Ta3Ga3B (Imm2)

Ta3Ga3B was built from Ta3B4 (Immm) by replacing 75% of the B by Ga in an ordered pattern.

Our DFT code relaxed the cell in r2SCAN, with our DFT code's soft PAW datasets, plane waves to 500 eV, Gaussian smearing of 0.1 eV. A copy was also relaxed with the machine-learned potential PET-OMAD-S and GAM (VASP).

Computing times, on virtual CPUs of a shared AMD EPYC server
Method | k-points | One run
r2SCAN (our DFT code) | 12×12×12 | 4 min on 1 CPU
GAM (VASP) | 12×12×12 | not given
PET-OMAD-S | n/a | under 1 s on 1 CPU
One run is the wall time to compute the 7-atom cell from scratch, at fixed geometry with those k-points, plus any analysis of its bands, orbitals and charges, which differs between methods.

A machine-learned potential finds that this structure, once disturbed, distorts and gains at least 108 meV per atom. GAM is a nonseparable gradient functional of the Minnesota family, made for molecules, including those with transition metals. The density of states is a broadened average over interpolated bands, and can be 20% or more from the value at the Fermi level itself.

The crystal is orthorhombic (Imm2). Its primitive cell in extended XYZ format, in Å:
7
Lattice="-3.7252 0 0 0 3.4308 0 1.8626 -1.7154 -7.9978" pbc="T T T"
B -1.863 1.715 -1.139
Ga 0 0 -7.076
Ga 0 1.715 -2.235
Ga -1.863 0 -5.602
Ta 0 0 -0.157
Ta 0 1.715 -4.84
Ta -1.863 0 -2.945

At 0 K, r2SCAN finds no imaginary vibration at the zone centre, though PBEsol in our DFT code finds it unstable against strain.

Property | r2SCAN | PET-OMAD-S | GAM
Formation energy (eV/atom) | −0.118 | −0.132 | −0.161
Volume per atom (Å³) | 14.60 | 14.46 | 14.62
Density of states within 0.4 eV of E_F (states/eV per atom) | 0.34 | n/a | 0.35

It has no band gap in r2SCAN, and the states at the Fermi level are mainly Ta d.